Relaxed structures: CaSnO2S

In CaSnO2S, every Sn atom was replaced by Si or Pb. Each began in the structure of CaSnO2S, and the atoms and the lattice relaxed within its symmetry.

CaSnO2S (P4mm), relaxed in AM05 (VASP):
{"group": "P4mm", "cell": {"a": 3.846, "c": 5.777}, "sites": [["Ca", "1a", 0, 0, 0.0036], ["O", "2c", 0, 0.5, 0.2448], ["S", "1b", 0.5, 0.5, 0.7842], ["Sn", "1b", 0.5, 0.5, 0.3761]]}

CaSnO2S (P4mm), relaxed in LAK (VASP):
{"group": "P4mm", "cell": {"a": 3.854, "c": 5.849}, "sites": [["Ca", "1a", 0, 0, 0.0029], ["O", "2c", 0, 0.5, 0.2482], ["S", "1b", 0.5, 0.5, 0.7797], ["Sn", "1b", 0.5, 0.5, 0.3746]]}

CaSiO2S (P4mm), unstable to distortion according to a learned potential, relaxed in AM05 (VASP):
{"group": "P4mm", "cell": {"a": 3.478, "c": 5.487}, "sites": [["Ca", "1a", 0, 0, 0.9868], ["O", "2c", 0, 0.5, 0.2761], ["S", "1b", 0.5, 0.5, 0.7503], ["Si", "1b", 0.5, 0.5, 0.3643]]}

CaPbO2S (P4mm), relaxed in AM05 (VASP):
{"group": "P4mm", "cell": {"a": 3.959, "c": 5.944}, "sites": [["Ca", "1a", 0, 0, 0.0132], ["O", "2c", 0, 0.5, 0.2305], ["Pb", "1b", 0.5, 0.5, 0.3847], ["S", "1b", 0.5, 0.5, 0.7947]]}

CaPbO2S (P4mm), held on the lattice of CaSnO2S, relaxed in AM05 (VASP):
{"group": "P4mm", "cell": {"a": 3.846, "c": 5.776}, "sites": [["Ca", "1a", 0, 0, 0.0018], ["O", "2c", 0, 0.5, 0.229], ["Pb", "1b", 0.5, 0.5, 0.3896], ["S", "1b", 0.5, 0.5, 0.804]]}

CaPbO2S (P4mm), held on the lattice of CaSnO2S, relaxed in LAK (VASP):
{"group": "P4mm", "cell": {"a": 3.853, "c": 5.848}, "sites": [["Ca", "1a", 0, 0, 0.001], ["O", "2c", 0, 0.5, 0.2299], ["Pb", "1b", 0.5, 0.5, 0.3899], ["S", "1b", 0.5, 0.5, 0.8028]]}
